Orthorhombic HfW2NbC4 from first principles

HfW2NbC4 was modelled from CrW2NbC4 (Pmm2; itself made from WC by substitution) by replacing Cr by Hf.

We optimised the atoms and lattice with plane-wave PBEsol in Quantum ESPRESSO, keeping the symmetry. For comparison we relaxed it with the machine-learned potential MACE-MPA-0, SCAN (VASP) and PBE (VASP).

Computing times, on virtual CPUs of a shared server
Method | k-points | One run
PBEsol (Quantum ESPRESSO) | 13×7×8 | 7.3 min on 8 CPUs
PBE (VASP) | 13×7×8 | not given
SCAN (VASP) | 13×7×8 | not given
MACE-MPA-0 | n/a | under 1 s on 1 CPU
One run is the wall time to compute the 8-atom cell from scratch, at fixed geometry with those k-points, plus any analysis of its bands, orbitals and charges, which differs between methods.

The density of states is a broadened average over interpolated bands, and can be 20% or more from the value at the Fermi level itself. The formation energy's elemental references include diamond-cubic C.

The crystal is orthorhombic (Pmm2). Its primitive cell in JSON:
{"lattice_angstrom": [[2.9942, 0.0, 0.0], [0.0, 5.6995, 0.0], [0.0, 0.0, 5.2108]], "species": ["C", "C", "C", "C", "Hf", "Nb", "W", "W"], "fractional": [[0.5, 0.2529, 0.1494], [0.5, 0.7471, 0.1494], [0.0, 0.2383, 0.6831], [0.0, 0.7617, 0.6831], [0.5, 0.5, 0.5109], [0.5, 0.0, 0.4968], [0.0, 0.0, 0.9958], [0.0, 0.5, 0.998]]}

Method | Formation energy (eV/atom) | Volume per atom (Å³) | Bulk modulus (GPa) | Density of states at E_F (states/eV per atom)
PBEsol | −0.159 | 11.12 | n/a | 0.62
MACE-MPA-0 | −0.178 | 11.17 | 334 | n/a
SCAN | n/a | 11.18 | n/a | 0.53
PBE | −0.132 | 11.39 | n/a | 0.62

It has no band gap in PBEsol.

At 0 K, MACE-MPA-0 finds no imaginary vibration in a supercell of 32 atoms.